Crystal record: Cd4OTe3 (P3m1)

This crystal was derived from Zn4STe3 (P3m1; itself made from ZnTe by substitution) by replacing Zn by Cd, then replacing S by O.

Structure relaxed by r2SCAN in the program VASP. Relaxed separately: the hybrid HSE06 (VASP), PBEsol (VASP) and the machine-learned potential SevenNet-0.

Computing times, on virtual CPUs of a shared Intel Xeon server
Method | k-points | One run
r2SCAN (VASP) | 7×7×2 | 4.6 min on 1 CPU
PBEsol (VASP) | 7×7×2 | 2.1 min on 1 CPU
TM (VASP) | 7×7×2 | 14 min on 2 CPUs
HSE12 (VASP) | 4×4×1 | 4.5 min on 8 CPUs
HSE06 (VASP) | 4×4×1 | 2.8 min on 8 CPUs
SevenNet-0 | n/a | under 1 s on 1 CPU
One run is the wall time to compute the 8-atom cell from scratch, at fixed geometry with those k-points, plus any analysis of its bands, orbitals and charges, which differs between methods. Semilocal runs correct the energies, forces and stresses of HSE12 (VASP) and HSE06 (VASP) for a coarse k-mesh, and a single run's time leaves them out.

A machine-learned potential finds that this structure, once disturbed, distorts and gains at least 75 meV per atom. Spin-orbit coupling is left out of the properties listed below, though the crystal holds Te. The HSE06 k-mesh is coarse, which can put its gap about 0.1 eV off.

Band gap (eV): r2SCAN gives 0.00, HSE06 gives 0.44, PBEsol gives 0.00
Formation energy (eV/atom): r2SCAN gives −0.533, HSE06 gives −0.511, PBEsol gives −0.373, SevenNet-0 gives −0.472
Volume per atom (Å³): r2SCAN gives 30.22, HSE06 gives 30.35, PBEsol gives 29.42, SevenNet-0 gives 30.90
Harmonic-mean electron mass (m_e): HSE06 gives 0.093
Harmonic-mean hole mass (m_e): HSE06 gives 0.22
Highest TO phonon at Γ (cm⁻¹): PBEsol gives 450, SevenNet-0 gives 413

It has no band gap in r2SCAN. The hybrid HSE12 in the program VASP disagrees on the band gap, giving 0.70 eV.

At 0 K, r2SCAN finds a vibration that is very soft or unstable.

The crystal is trigonal, P3m1 (No. 156), with a = 4.425 Å, c = 14.258 Å. Its sites are O 1b (1/3, 2/3, 0.4410); Cd 1a (0, 0, 0.0130), 1b (1/3, 2/3, 0.2904), 1a (0, 0, 0.4626), 1b (1/3, 2/3, 0.7364); Te 1a (0, 0, 0.2113), 1a (0, 0, 0.6601), 1b (1/3, 2/3, 0.9352).